Relaxed structures: AlBP2

A uniaxial stress strained AlBP2 along [010]. Positive strain is tensile. Indices refer to the conventional cell of the ordered crystal (C2/m). The atoms and the rest of the lattice relaxed, so that the only stress is the imposed one.

AlBP2 (C2/m), -1% uniaxial strain along [010], relaxed in rev-vdW-DF2 (VASP):
{"group": "C2/m", "cell": {"a": 24.105, "b": 3.345, "c": 6.037, "beta": 99.14}, "sites": [["Al", "4i", 0.0956, 0.5, 0.4896], ["Al", "4i", 0.2173, 0.5, 0.7286], ["B", "4i", 0.0335, 0, 0.9574], ["B", "4i", 0.1935, 0, 0.1863], ["P", "4i", 0.0384, 0, 0.624], ["P", "4i", 0.0733, 0.5, 0.0811], ["P", "4i", 0.1641, 0.5, 0.0329], ["P", "4i", 0.173, 0, 0.4889]]}

AlBP2 (C2/m), +1% uniaxial strain along [010], relaxed in rev-vdW-DF2 (VASP):
{"group": "C2/m", "cell": {"a": 24.046, "b": 3.413, "c": 6.019, "beta": 99.39}, "sites": [["Al", "4i", 0.0954, 0.5, 0.4913], ["Al", "4i", 0.217, 0.5, 0.727], ["B", "4i", 0.0336, 0, 0.9581], ["B", "4i", 0.1935, 0, 0.1863], ["P", "4i", 0.0388, 0, 0.624], ["P", "4i", 0.0732, 0.5, 0.0817], ["P", "4i", 0.1642, 0.5, 0.0337], ["P", "4i", 0.1729, 0, 0.4898]]}

AlBP2 (C2/m), +2% uniaxial strain along [010], relaxed in rev-vdW-DF2 (VASP):
{"group": "C2/m", "cell": {"a": 24.019, "b": 3.446, "c": 6.009, "beta": 99.52}, "sites": [["Al", "4i", 0.0954, 0.5, 0.4924], ["Al", "4i", 0.2169, 0.5, 0.7264], ["B", "4i", 0.0336, 0, 0.9585], ["B", "4i", 0.1935, 0, 0.1864], ["P", "4i", 0.039, 0, 0.6241], ["P", "4i", 0.0732, 0.5, 0.0821], ["P", "4i", 0.1642, 0.5, 0.034], ["P", "4i", 0.1729, 0, 0.4903]]}

AlBP2 (C2/m), +2% uniaxial strain along [010], other dimensions held, relaxed in rev-vdW-DF2 (VASP):
{"group": "C2/m", "cell": {"a": 24.083, "b": 3.446, "c": 6.027, "beta": 99.3}, "sites": [["Al", "4i", 0.0952, 0.5, 0.4906], ["Al", "4i", 0.2168, 0.5, 0.7266], ["B", "4i", 0.0335, 0, 0.9581], ["B", "4i", 0.1937, 0, 0.1881], ["P", "4i", 0.0389, 0, 0.6235], ["P", "4i", 0.0733, 0.5, 0.0812], ["P", "4i", 0.1646, 0.5, 0.0356], ["P", "4i", 0.1727, 0, 0.4912]]}
